Relaxed structures: WSSe

Sheets with different numbers of (001) layers were taken from layered WSSe, stacked as in the bulk. Indices refer to the conventional cell of the ordered crystal (Pm). On the hexagonal axes of the simpler crystal in which S and Se aren't told apart, (001) is of the type {0001}. Each sheet stands free in vacuum, and its atoms and in-plane lattice relaxed.

WSSe (Pm), relaxed in r2SCAN+D3(BJ):
{"group": "Pm", "cell": {"a": 5.594, "b": 3.234, "c": 6.682, "beta": 106.98}, "sites": [["S", "1b", 0.0816, 0.5, 0.756], ["S", "1b", 0.2491, 0.5, 0.2396], ["Se", "1a", 0.5743, 0, 0.7353], ["Se", "1a", 0.7589, 0, 0.2608], ["W", "1a", 0.0048, 0, 0.9976], ["W", "1b", 0.4938, 0.5, 0.9985]]}

WSSe (Pm), relaxed in rVV10:
{"group": "Pm", "cell": {"a": 5.681, "b": 3.286, "c": 6.725, "beta": 107.26}, "sites": [["S", "1b", 0.0801, 0.5, 0.7536], ["S", "1b", 0.2504, 0.5, 0.2421], ["Se", "1a", 0.5723, 0, 0.7314], ["Se", "1a", 0.7611, 0, 0.2646], ["W", "1a", 0.0051, 0, 0.9975], ["W", "1b", 0.4936, 0.5, 0.9985]]}

A sheet of WSSe (Pm), 1 layer, relaxed in r2SCAN+D3(BJ):
6
Lattice="3.2353 0 0 0 5.5975 0 0 0 16.4243" pbc="T T F"
Se 0 3.735 6.531
S 1.618 0.93 6.666
W 0 0.032 8.213
W 1.618 2.767 8.213
S 1.618 0.93 9.759
Se 0 3.735 9.894

A sheet of WSSe (Pm), 1 layer, relaxed in rVV10:
6
Lattice="3.2798 0 0 0 5.6729 0 0 0 16.4243" pbc="T T F"
Se 0 3.786 6.498
S 1.64 0.942 6.643
W 0 0.033 8.213
W 1.64 2.803 8.213
S 1.64 0.942 9.783
Se 0 3.786 9.927

A sheet of WSSe (Pm), 2 layers, relaxed in r2SCAN+D3(BJ):
12
Lattice="3.2351 0 0 0 5.5963 0 0 0 22.8468" pbc="T T F"
Se 0 3.734 6.538
S 1.618 0.929 6.674
W 0 0.031 8.22
W 1.618 2.766 8.218
S 1.618 0.932 9.765
Se 0 3.731 9.899
Se 0 0.105 12.949
S 1.618 2.892 13.083
W 0 1.997 14.63
W 1.618 4.731 14.627
S 1.618 2.895 16.175
Se 0 0.102 16.309

A sheet of WSSe (Pm), 2 layers, relaxed in rVV10:
12
Lattice="3.2824 0 0 0 5.6766 0 0 0 22.8468" pbc="T T F"
Se 0 3.785 6.489
S 1.641 0.938 6.635
W 0 0.029 8.204
W 1.641 2.802 8.202
S 1.641 0.941 9.773
Se 0 3.782 9.917
Se 0 0.111 12.931
S 1.641 2.936 13.075
W 0 2.03 14.646
W 1.641 4.801 14.642
S 1.641 2.94 16.214
Se 0 0.107 16.357

A sheet of WSSe (Pm), 4 layers, relaxed in r2SCAN+D3(BJ):
24
Lattice="3.2344 0 0 0 5.5945 0 0 0 35.6916" pbc="T T F"
Se 0 3.728 6.542
S 1.617 0.923 6.678
W 0 0.026 8.225
W 1.617 2.76 8.223
S 1.617 0.926 9.77
Se 0 3.725 9.904
Se 0 0.103 12.961
S 1.617 2.887 13.096
W 0 1.993 14.643
W 1.617 4.727 14.638
S 1.617 2.894 16.187
Se 0 0.097 16.32
Se 0 2.072 19.372
S 1.617 4.856 19.507
W 1.617 1.101 21.049
W 0 3.961 21.054
S 1.617 4.862 22.598
Se 0 2.065 22.731
Se 0 4.037 25.789
S 1.617 1.228 25.923
W 0 0.333 27.47
W 1.617 3.067 27.467
S 1.617 1.232 29.016
Se 0 4.033 29.15

A sheet of WSSe (Pm), 4 layers, relaxed in rVV10:
24
Lattice="3.2837 0 0 0 5.6785 0 0 0 35.6916" pbc="T T F"
Se 0 3.782 6.486
S 1.642 0.934 6.631
W 0 0.025 8.2
W 1.642 2.798 8.198
S 1.642 0.937 9.769
Se 0 3.779 9.913
Se 0 0.106 12.919
S 1.642 2.93 13.064
W 0 2.024 14.635
W 1.642 4.797 14.629
S 1.642 2.937 16.202
Se 0 0.098 16.345
Se 0 2.104 19.347
S 1.642 4.928 19.492
W 1.642 1.116 21.057
W 0 4.022 21.063
S 1.642 4.935 22.63
Se 0 2.096 22.773
Se 0 4.101 25.78
S 1.642 1.248 25.924
W 0 0.342 27.495
W 1.642 3.113 27.491
S 1.642 1.252 29.063
Se 0 4.096 29.205
